Relaxed structures: Pd3Ni5

Biaxial strain was applied to Pd3Ni5 in the (001) plane. Positive strain is tensile. Indices refer to the conventional cell of the ordered crystal (Pm). On the hexagonal axes of the simpler crystal in which Ni and Pd aren't told apart, (001) is of the type {0001}. The atoms and the rest of the lattice relaxed, so that the only stress is the imposed one.

Pd3Ni5 (Pm), -2.4% biaxial strain in the (001) plane, spin-polarized, relaxed in PBEsol:
{"group": "Pm", "cell": {"a": 4.373, "b": 2.552, "c": 8.518, "beta": 90.35}, "sites": [["Ni", "1a", 0.3272, 0, 0.891], ["Ni", "1a", 0.3311, 0, 0.3613], ["Ni", "1a", 0.6619, 0, 0.135], ["Ni", "1b", 0.172, 0.5, 0.1306], ["Ni", "1b", 0.8369, 0.5, 0.3596], ["Pd", "1a", 0.6722, 0, 0.6118], ["Pd", "1b", 0.1738, 0.5, 0.6221], ["Pd", "1b", 0.8249, 0.5, 0.8887]]}

Pd3Ni5 (Pm), -1.2% biaxial strain in the (001) plane, spin-polarized, relaxed in PBEsol:
{"group": "Pm", "cell": {"a": 4.427, "b": 2.583, "c": 8.427, "beta": 90.36}, "sites": [["Ni", "1a", 0.3277, 0, 0.8906], ["Ni", "1a", 0.3303, 0, 0.3613], ["Ni", "1a", 0.6606, 0, 0.1353], ["Ni", "1b", 0.1731, 0.5, 0.1304], ["Ni", "1b", 0.8374, 0.5, 0.3594], ["Pd", "1a", 0.6719, 0, 0.612], ["Pd", "1b", 0.1739, 0.5, 0.6218], ["Pd", "1b", 0.825, 0.5, 0.8891]]}

Pd3Ni5 (Pm), +1.2% biaxial strain in the (001) plane, spin-polarized, relaxed in PBEsol:
{"group": "Pm", "cell": {"a": 4.535, "b": 2.646, "c": 8.241, "beta": 90.27}, "sites": [["Ni", "1a", 0.327, 0, 0.3618], ["Ni", "1a", 0.3301, 0, 0.8895], ["Ni", "1a", 0.6571, 0, 0.1361], ["Ni", "1b", 0.1772, 0.5, 0.13], ["Ni", "1b", 0.8389, 0.5, 0.3587], ["Pd", "1a", 0.6703, 0, 0.612], ["Pd", "1b", 0.1728, 0.5, 0.6215], ["Pd", "1b", 0.8265, 0.5, 0.8904]]}

Pd3Ni5 (Pm), +2.4% biaxial strain in the (001) plane, spin-polarized, relaxed in PBEsol:
{"group": "Pm", "cell": {"a": 4.588, "b": 2.677, "c": 8.143, "beta": 90.29}, "sites": [["Ni", "1a", 0.3246, 0, 0.3622], ["Ni", "1a", 0.3308, 0, 0.889], ["Ni", "1a", 0.6542, 0, 0.1367], ["Ni", "1b", 0.18, 0.5, 0.1295], ["Ni", "1b", 0.8409, 0.5, 0.358], ["Pd", "1a", 0.6702, 0, 0.6115], ["Pd", "1b", 0.173, 0.5, 0.6219], ["Pd", "1b", 0.8263, 0.5, 0.8912]]}

Pd3Ni5 (Pm), +2.4% biaxial strain in the (001) plane, other dimensions held, spin-polarized, relaxed in PBEsol:
{"group": "Pm", "cell": {"a": 4.588, "b": 2.677, "c": 8.335, "beta": 90.3}, "sites": [["Ni", "1a", 0.3268, 0, 0.3616], ["Ni", "1a", 0.3301, 0, 0.8898], ["Ni", "1a", 0.6562, 0, 0.1362], ["Ni", "1b", 0.1778, 0.5, 0.1302], ["Ni", "1b", 0.8392, 0.5, 0.3584], ["Pd", "1a", 0.6704, 0, 0.6118], ["Pd", "1b", 0.1728, 0.5, 0.6213], ["Pd", "1b", 0.8267, 0.5, 0.8906]]}
